Relaxed structures: SnSi3

In SnSi3, one Si atom in 24 (next to 2 Si and 2 Sn) was replaced by Ga or As. All runs used one cell of 32 atoms, in which the atoms and the lattice relaxed.

Ga substituting for Si (next to 2 Si and 2 Sn) in SnSi3 (P-4m2), 1 in 24, relaxed in PBE:
{"group": "Fmm2", "cell": {"a": 16.217, "b": 16.256, "c": 11.646}, "sites": [["Ga", "4a", 0, 0, 0.7319], ["Si", "4a", 0, 0, 0.2376], ["Si", "8b", 0.25, 0.25, 0.2369], ["Si", "8c", 0, 0.1242, 0.1255], ["Si", "8c", 0, 0.1282, 0.6233], ["Si", "8c", 0, 0.2488, 0.2367], ["Si", "8d", 0.2496, 0, 0.7387], ["Si", "16e", 0.125, 0.1264, 0.5121], ["Si", "16e", 0.1256, 0.1243, 0.0136], ["Si", "16e", 0.2496, 0.125, 0.6258], ["Sn", "8d", 0.1234, 0, 0.8761], ["Sn", "8d", 0.1248, 0, 0.3763], ["Sn", "16e", 0.1253, 0.2489, 0.8744]]}

As substituting for Si (next to 2 Si and 2 Sn) in SnSi3 (P-4m2), 1 in 24, relaxed in PBE:
{"group": "Fmm2", "cell": {"a": 16.205, "b": 16.392, "c": 11.575}, "sites": [["As", "4a", 0, 0, 0.7358], ["Si", "4a", 0, 0, 0.2362], ["Si", "8b", 0.25, 0.25, 0.2365], ["Si", "8c", 0, 0.1242, 0.126], ["Si", "8c", 0, 0.1306, 0.6227], ["Si", "8c", 0, 0.2481, 0.2369], ["Si", "8d", 0.2495, 0, 0.2351], ["Si", "16e", 0.1245, 0.1263, 0.0131], ["Si", "16e", 0.1254, 0.1251, 0.5123], ["Si", "16e", 0.2499, 0.1253, 0.1253], ["Sn", "8d", 0.1247, 0, 0.3757], ["Sn", "8d", 0.1293, 0, 0.8797], ["Sn", "16e", 0.125, 0.2498, 0.3749]]}
